Relaxed structures: NbW2C3

In NbW2C3 at 10 GPa, every W atom was replaced by Cr, Mo or Ta. Each began in the structure of NbW2C3, and the atoms and the lattice relaxed at 10 GPa within its symmetry.

NbW2C3 (P-62m), at 10 GPa, relaxed in r2SCAN (VASP):
{"group": "P-62m", "cell": {"a": 5.078, "c": 2.827}, "sites": [["C", "3f", 0, 0.6575, 0], ["Nb", "1b", 0, 0, 0.5], ["W", "2d", "1/3", "2/3", 0.5]]}

NbW2C3 (P-62m), at 10 GPa, relaxed in PBEsol (GPAW):
{"group": "P-62m", "cell": {"a": 5.04, "c": 2.816}, "sites": [["C", "3f", 0, 0.658, 0], ["Nb", "1b", 0, 0, 0.5], ["W", "2d", "1/3", "2/3", 0.5]]}

NbCr2C3 (P-62m), at 10 GPa, relaxed in r2SCAN (VASP):
{"group": "P-62m", "cell": {"a": 4.845, "c": 2.687}, "sites": [["C", "3f", 0, 0.6418, 0], ["Cr", "2d", "1/3", "2/3", 0.5], ["Nb", "1b", 0, 0, 0.5]]}

NbCr2C3 (P-62m), at 10 GPa, relaxed in PBEsol (GPAW):
{"group": "P-62m", "cell": {"a": 4.801, "c": 2.678}, "sites": [["C", "3f", 0, 0.6408, 0], ["Cr", "2d", "1/3", "2/3", 0.5], ["Nb", "1b", 0, 0, 0.5]]}

NbMo2C3 (P-62m), at 10 GPa, relaxed in r2SCAN (VASP):
{"group": "P-62m", "cell": {"a": 5.071, "c": 2.816}, "sites": [["C", "3f", 0, 0.6584, 0], ["Mo", "2d", "1/3", "2/3", 0.5], ["Nb", "1b", 0, 0, 0.5]]}

NbMo2C3 (P-62m), at 10 GPa, relaxed in PBEsol (GPAW):
{"group": "P-62m", "cell": {"a": 5.025, "c": 2.803}, "sites": [["C", "3f", 0, 0.6583, 0], ["Mo", "2d", "1/3", "2/3", 0.5], ["Nb", "1b", 0, 0, 0.5]]}

NbTa2C3 (P-62m), at 10 GPa, relaxed in r2SCAN (VASP):
{"group": "P-62m", "cell": {"a": 5.224, "c": 2.843}, "sites": [["C", "3f", 0, 0.6646, 0], ["Nb", "1b", 0, 0, 0.5], ["Ta", "2d", "1/3", "2/3", 0.5]]}

NbTa2C3 (P-62m), at 10 GPa, relaxed in PBEsol (GPAW):
{"group": "P-62m", "cell": {"a": 5.179, "c": 2.838}, "sites": [["C", "3f", 0, 0.6658, 0], ["Nb", "1b", 0, 0, 0.5], ["Ta", "2d", "1/3", "2/3", 0.5]]}
